Ta2CuPtPd12 (I4/mmm)

Ta2CuPtPd12 was modelled from VPtPd6 (P4/mmm) by replacing 50% of the Pt by Ni in an ordered pattern, then replacing Ni by Cu, then replacing V by Ta.

Method
Our DFT code relaxed the cell in r2SCAN, with our DFT code's soft PAW datasets, plane waves to 500 eV, Gaussian smearing of 0.1 eV. A copy was also relaxed with the hybrid HSE06 (our DFT code), PBEsol (our DFT code) and the machine-learned potential PET-OMAD-S.

Computing times, on virtual CPUs of a shared AMD EPYC server
Method | k-points | One run
r2SCAN (our DFT code) | 6×6×6 | 1.9 min on 1 CPU
r2SCAN (VASP) | 6×6×6 | not given
PBEsol (our DFT code) | 6×6×6 | 79 s on 1 CPU
r2SCAN+SOC (our DFT code) | 6×6×6 | 70 s on 4 CPUs
HSE06 (our DFT code) | 6×6×6 | 45 s on 16 CPUs
PET-OMAD-S | n/a | under 1 s on 1 CPU
One run is the wall time to compute the 16-atom cell from scratch, at fixed geometry with those k-points, plus any analysis of its bands, orbitals and charges, which differs between methods.

HSE06 tends to make a metal's bands too wide and its moments too large, so a GGA is often nearer to measurement. The density of states is a broadened average over interpolated bands, and can be 20% or more from the value at the Fermi level itself.

Properties
Property | Method and value
Formation energy (eV/atom) | r2SCAN gives −0.333, HSE06 gives −0.443, PBEsol gives −0.338, PET-OMAD-S gives −0.351
Volume per atom (Å³) | r2SCAN gives 14.92, HSE06 gives 14.91, PBEsol gives 14.62, PET-OMAD-S gives 14.59
Bulk modulus (GPa) | PBEsol gives 220, PET-OMAD-S gives 207
Density of states within 0.4 eV of E_F (states/eV per atom) | r2SCAN gives 0.63, HSE06 gives 0.37, PBEsol gives 0.73
Shear modulus (GPa) | PBEsol gives 81, PET-OMAD-S gives 80
Debye temperature from elasticity (K) | PBEsol gives 335, PET-OMAD-S gives 332

It has no band gap in r2SCAN. It has none in HSE06 either.

Stability
At 0 K, PBEsol finds no imaginary vibration at the zone centre.

Structure
{"space_group": "I4/mmm (No. 139)", "abc_angstrom": [7.866, 7.866, 7.717], "angles": [90, 90, 90], "sites": [["Ta", "4c", 0, 0.5, 0], ["Pd", "8h", 0.2521, 0.2521, 0], ["Pd", "16n", 0, 0.2533, 0.2451], ["Cu", "2a", 0, 0, 0], ["Pt", "2b", 0, 0, 0.5]]}